Relaxed structures: Ti2Pd3

In Ti2Pd3, every Pd atom was replaced by Ag, Pt or Au. Each began in the structure of Ti2Pd3, and the atoms and the lattice relaxed within its symmetry.

Ti2Pd3 (Cmcm), relaxed in r2SCAN:
{"group": "Cmcm", "cell": {"a": 14.28, "b": 4.693, "c": 4.598}, "sites": [["Pd", "4c", 0, 0.297, 0.25], ["Pd", "8g", 0.1947, 0.282, 0.25], ["Ti", "8g", 0.1079, 0.2297, 0.75]]}

Ti2Pd3 (Cmcm), relaxed in HSE06:
{"group": "Cmcm", "cell": {"a": 14.341, "b": 4.662, "c": 4.591}, "sites": [["Pd", "4c", 0, 0.2946, 0.25], ["Pd", "8g", 0.1939, 0.2727, 0.25], ["Ti", "8g", 0.1082, 0.236, 0.75]]}

Ti2Ag3 (Cmcm), spin-polarized, relaxed in HSE06:
{"group": "Cmcm", "cell": {"a": 14.239, "b": 5.13, "c": 4.712}, "sites": [["Ag", "4c", 0, 0.3383, 0.25], ["Ag", "8g", 0.2012, 0.3328, 0.25], ["Ti", "8g", 0.0969, 0.166, 0.75]]}

Ti2Pt3 (Cmcm), relaxed in HSE06:
{"group": "Cmcm", "cell": {"a": 14.193, "b": 4.729, "c": 4.61}, "sites": [["Pt", "4c", 0, 0.303, 0.25], ["Pt", "8g", 0.1932, 0.2849, 0.25], ["Ti", "8g", 0.1087, 0.2271, 0.75]]}

Ti2Au3 (Cmcm), spin-polarized, relaxed in PBEsol:
{"group": "Cmcm", "cell": {"a": 14.397, "b": 4.864, "c": 4.691}, "sites": [["Au", "4c", 0, 0.3167, 0.25], ["Au", "8g", 0.1975, 0.3007, 0.25], ["Ti", "8g", 0.1029, 0.199, 0.75]]}

Ti2Au3 (Cmcm), spin-polarized, relaxed in HSE06:
{"group": "Cmcm", "cell": {"a": 14.351, "b": 4.964, "c": 4.723}, "sites": [["Au", "4c", 0, 0.3245, 0.25], ["Au", "8g", 0.1978, 0.3087, 0.25], ["Ti", "8g", 0.0997, 0.1903, 0.75]]}

Ti2Au3 (Cmcm), held on the lattice of Ti2Pd3, spin-polarized, relaxed in r2SCAN:
{"group": "Cmcm", "cell": {"a": 14.28, "b": 4.693, "c": 4.598}, "sites": [["Au", "4c", 0, 0.316, 0.25], ["Au", "8g", 0.1971, 0.3045, 0.25], ["Ti", "8g", 0.1014, 0.1947, 0.75]]}

Ti2Au3 (Cmcm), held on the lattice of Ti2Pd3, spin-polarized, relaxed in PBEsol:
{"group": "Cmcm", "cell": {"a": 14.095, "b": 4.687, "c": 4.562}, "sites": [["Au", "4c", 0, 0.3164, 0.25], ["Au", "8g", 0.1974, 0.3042, 0.25], ["Ti", "8g", 0.1022, 0.1952, 0.75]]}

Ti2Au3 (Cmcm), held on the lattice of Ti2Pd3, spin-polarized, relaxed in HSE06:
{"group": "Cmcm", "cell": {"a": 14.344, "b": 4.661, "c": 4.59}, "sites": [["Au", "4c", 0, 0.3181, 0.25], ["Au", "8g", 0.197, 0.3041, 0.25], ["Ti", "8g", 0.0997, 0.195, 0.75]]}
